Relaxed structures: Cd5STe4

The amount of Sb in Cd5STe4 was varied, by putting it in place of one Te atom (site 1 of 4) in cells of 30 and 10 atoms. In each cell the atoms and the lattice relaxed.

Sb substituting for Te (site 1 of 4) in Cd5STe4 (R3m), 8.33% Sb, spin-polarized, relaxed in LDA (VASP):
30
Lattice="-6.6499 -3.8393 -0.0109 6.6537 -3.8459 0.0055 2.2391 1.2927 18.2445" pbc="T T T"
Te 0.002 -5.121 1.011
Te -2.215 -1.281 1.011
Te 2.226 -1.278 1.012
Cd 0.017 -5.127 3.772
Cd 4.441 -5.111 3.777
Cd 2.219 -1.281 3.773
Te -4.422 -2.562 4.781
Te 0 -2.562 4.777
Te 4.439 -2.554 4.792
Cd -4.425 -2.556 7.563
Cd 0.008 -2.558 7.557
Cd 4.443 -2.559 7.574
S -2.207 -3.837 8.155
S 2.223 -3.839 8.153
S 0.006 0 8.153
Cd -2.183 -3.823 10.658
Cd 2.212 -3.827 10.656
Cd 0.011 -0.015 10.656
Te 0.013 -5.139 11.677
Te 4.429 -5.109 11.683
Te 2.242 -1.268 11.682
Cd 0.028 -5.049 14.451
Cd -2.139 -1.295 14.451
Cd 2.188 -1.299 14.455
Te -4.413 -2.552 15.443
Sb 0.016 -2.553 15.488
Te 4.452 -2.55 15.453
Cd -4.407 -2.544 18.22
Cd 0.033 -2.543 18.185
Cd 4.462 -2.549 18.231

Sb substituting for Te (site 1 of 4) in Cd5STe4 (R3m), 25% Sb, relaxed in LDA (VASP):
10
Lattice="2.186 3.7862 0 -2.186 3.7862 0 0 -2.5241 18.6316" pbc="T T T"
Te 0 2.524 1.092
Cd 0 2.524 3.836
Te 0 5.048 4.928
Cd 0 5.048 7.715
S 0 0 8.347
Cd 0 0 10.847
Te 0 2.524 11.936
Cd 0 2.524 14.697
Sb 0 5.048 15.849
Cd 0 5.048 18.57
